Relaxed structures: Cu3FeSi4

Hydrostatic pressure was applied to Cu3FeSi4. The atoms and the lattice relaxed at each pressure.

Cu3FeSi4 (R3), at 2.5 GPa, relaxed in PBE (VASP):
{"group": "R3", "cell": {"a": 6.712, "c": 7.546}, "sites": [["Cu", "9b", 0.079, 0.7054, 0.547], ["Fe", "3a", 0, 0, 0.3504], ["Si", "3a", 0, 0, 0.6646], ["Si", "9b", 0.0314, 0.2755, 0.1147]]}

Cu3FeSi4 (R3), at 5 GPa, relaxed in PBE (VASP):
{"group": "R3", "cell": {"a": 6.673, "c": 7.515}, "sites": [["Cu", "9b", 0.0794, 0.7052, 0.5472], ["Fe", "3a", 0, 0, 0.3502], ["Si", "3a", 0, 0, 0.6645], ["Si", "9b", 0.0314, 0.2751, 0.1146]]}

Cu3FeSi4 (R3), at 7.5 GPa, relaxed in PBE (VASP):
{"group": "R3", "cell": {"a": 6.637, "c": 7.485}, "sites": [["Cu", "9b", 0.0797, 0.705, 0.5474], ["Fe", "3a", 0, 0, 0.35], ["Si", "3a", 0, 0, 0.6644], ["Si", "9b", 0.0313, 0.2748, 0.1144]]}
